Relaxed structures: CuSnBi

Hydrostatic pressure was applied to CuSnBi. The atoms and the lattice relaxed at each pressure.

CuSnBi (R-3m), relaxed in r2SCAN (our DFT code):
{"group": "R-3m", "cell": {"a": 4.45, "c": 25.705}, "sites": [["Bi", "6c", 0, 0, 0.3809], ["Cu", "6c", 0, 0, 0.2372], ["Sn", "6c", 0, 0, 0.1276]]}

CuSnBi (R-3m), relaxed in PBEsol (our DFT code):
{"group": "R-3m", "cell": {"a": 4.431, "c": 25.136}, "sites": [["Bi", "6c", 0, 0, 0.3784], ["Cu", "6c", 0, 0, 0.2392], ["Sn", "6c", 0, 0, 0.1277]]}

CuSnBi (R-3m), relaxed in r2SCAN+SOC (our DFT code):
{"group": "R-3m", "cell": {"a": 4.415, "c": 26.451}, "sites": [["Bi", "6c", 0, 0, 0.3819], ["Cu", "6c", 0, 0, 0.2354], ["Sn", "6c", 0, 0, 0.1287]]}

CuSnBi (R-3m), relaxed in HSE06 (our DFT code):
{"group": "R-3m", "cell": {"a": 4.541, "c": 24.816}, "sites": [["Bi", "6c", 0, 0, 0.3799], ["Cu", "6c", 0, 0, 0.2402], ["Sn", "6c", 0, 0, 0.1259]]}

CuSnBi (R-3m), relaxed in HISS (our DFT code) (doubtful: it relaxed to a cell whose proportions differ from the given one's by over 8%):
{"group": "R-3m", "cell": {"a": 4.577, "c": 24.433}, "sites": [["Bi", "6c", 0, 0, 0.3832], ["Cu", "6c", 0, 0, 0.2378], ["Sn", "6c", 0, 0, 0.1245]]}

CuSnBi (R-3m), relaxed in LDA (CP2K):
{"group": "R-3m", "cell": {"a": 4.384, "c": 25.179}, "sites": [["Bi", "6c", 0, 0, 0.3791], ["Cu", "6c", 0, 0, 0.2382], ["Sn", "6c", 0, 0, 0.1279]]}

CuSnBi (R-3m), at 1.5 GPa, relaxed in r2SCAN (our DFT code):
{"group": "R-3m", "cell": {"a": 4.418, "c": 25.435}, "sites": [["Bi", "6c", 0, 0, 0.3799], ["Cu", "6c", 0, 0, 0.2379], ["Sn", "6c", 0, 0, 0.1278]]}

CuSnBi (R-3m), at 1.5 GPa, relaxed in PBEsol (our DFT code):
{"group": "R-3m", "cell": {"a": 4.402, "c": 24.932}, "sites": [["Bi", "6c", 0, 0, 0.3779], ["Cu", "6c", 0, 0, 0.2396], ["Sn", "6c", 0, 0, 0.1279]]}

CuSnBi (R-3m), at 1.5 GPa, relaxed in r2SCAN+SOC (our DFT code):
{"group": "R-3m", "cell": {"a": 4.376, "c": 26.162}, "sites": [["Bi", "6c", 0, 0, 0.3804], ["Cu", "6c", 0, 0, 0.2363], ["Sn", "6c", 0, 0, 0.1289]]}

CuSnBi (R-3m), at 1.5 GPa, relaxed in HSE06 (our DFT code):
{"group": "R-3m", "cell": {"a": 4.506, "c": 24.575}, "sites": [["Bi", "6c", 0, 0, 0.379], ["Cu", "6c", 0, 0, 0.2409], ["Sn", "6c", 0, 0, 0.1263]]}

CuSnBi (R-3m), at 1.5 GPa, relaxed in HISS (our DFT code):
{"group": "R-3m", "cell": {"a": 4.514, "c": 24.384}, "sites": [["Bi", "6c", 0, 0, 0.3807], ["Cu", "6c", 0, 0, 0.2398], ["Sn", "6c", 0, 0, 0.1256]]}

CuSnBi (R-3m), at 1.5 GPa, relaxed in LDA (CP2K):
{"group": "R-3m", "cell": {"a": 4.356, "c": 24.984}, "sites": [["Bi", "6c", 0, 0, 0.3786], ["Cu", "6c", 0, 0, 0.2386], ["Sn", "6c", 0, 0, 0.1281]]}

CuSnBi (R-3m), at 3 GPa, relaxed in r2SCAN (our DFT code):
{"group": "R-3m", "cell": {"a": 4.389, "c": 25.227}, "sites": [["Bi", "6c", 0, 0, 0.3792], ["Cu", "6c", 0, 0, 0.2383], ["Sn", "6c", 0, 0, 0.128]]}

CuSnBi (R-3m), at 3 GPa, relaxed in PBEsol (our DFT code):
{"group": "R-3m", "cell": {"a": 4.375, "c": 24.76}, "sites": [["Bi", "6c", 0, 0, 0.3776], ["Cu", "6c", 0, 0, 0.2399], ["Sn", "6c", 0, 0, 0.1281]]}

CuSnBi (R-3m), at 3 GPa, relaxed in r2SCAN+SOC (our DFT code):
{"group": "R-3m", "cell": {"a": 4.341, "c": 25.968}, "sites": [["Bi", "6c", 0, 0, 0.3795], ["Cu", "6c", 0, 0, 0.2369], ["Sn", "6c", 0, 0, 0.1292]]}

CuSnBi (R-3m), at 3 GPa, relaxed in HSE06 (our DFT code):
{"group": "R-3m", "cell": {"a": 4.474, "c": 24.4}, "sites": [["Bi", "6c", 0, 0, 0.3783], ["Cu", "6c", 0, 0, 0.2413], ["Sn", "6c", 0, 0, 0.1267]]}

CuSnBi (R-3m), at 3 GPa, relaxed in HISS (our DFT code):
{"group": "R-3m", "cell": {"a": 4.482, "c": 24.192}, "sites": [["Bi", "6c", 0, 0, 0.3799], ["Cu", "6c", 0, 0, 0.2404], ["Sn", "6c", 0, 0, 0.1261]]}

CuSnBi (R-3m), at 3 GPa, relaxed in LDA (CP2K):
{"group": "R-3m", "cell": {"a": 4.328, "c": 24.823}, "sites": [["Bi", "6c", 0, 0, 0.3782], ["Cu", "6c", 0, 0, 0.2389], ["Sn", "6c", 0, 0, 0.1283]]}

CuSnBi (R-3m), at 6 GPa, relaxed in r2SCAN (our DFT code):
{"group": "R-3m", "cell": {"a": 4.336, "c": 24.928}, "sites": [["Bi", "6c", 0, 0, 0.3782], ["Cu", "6c", 0, 0, 0.239], ["Sn", "6c", 0, 0, 0.1284]]}

CuSnBi (R-3m), at 6 GPa, relaxed in PBEsol (our DFT code):
{"group": "R-3m", "cell": {"a": 4.326, "c": 24.482}, "sites": [["Bi", "6c", 0, 0, 0.3771], ["Cu", "6c", 0, 0, 0.2404], ["Sn", "6c", 0, 0, 0.1284]]}

CuSnBi (R-3m), at 6 GPa, relaxed in r2SCAN+SOC (our DFT code):
{"group": "R-3m", "cell": {"a": 4.277, "c": 25.713}, "sites": [["Bi", "6c", 0, 0, 0.3783], ["Cu", "6c", 0, 0, 0.2378], ["Sn", "6c", 0, 0, 0.1296]]}

CuSnBi (R-3m), at 6 GPa, relaxed in HSE06 (our DFT code):
{"group": "R-3m", "cell": {"a": 4.414, "c": 24.16}, "sites": [["Bi", "6c", 0, 0, 0.3776], ["Cu", "6c", 0, 0, 0.2418], ["Sn", "6c", 0, 0, 0.1273]]}

CuSnBi (R-3m), at 6 GPa, relaxed in HISS (our DFT code):
{"group": "R-3m", "cell": {"a": 4.424, "c": 23.911}, "sites": [["Bi", "6c", 0, 0, 0.3787], ["Cu", "6c", 0, 0, 0.2414], ["Sn", "6c", 0, 0, 0.1268]]}

CuSnBi (R-3m), at 6 GPa, relaxed in LDA (CP2K):
{"group": "R-3m", "cell": {"a": 4.277, "c": 24.587}, "sites": [["Bi", "6c", 0, 0, 0.3775], ["Cu", "6c", 0, 0, 0.2394], ["Sn", "6c", 0, 0, 0.1287]]}
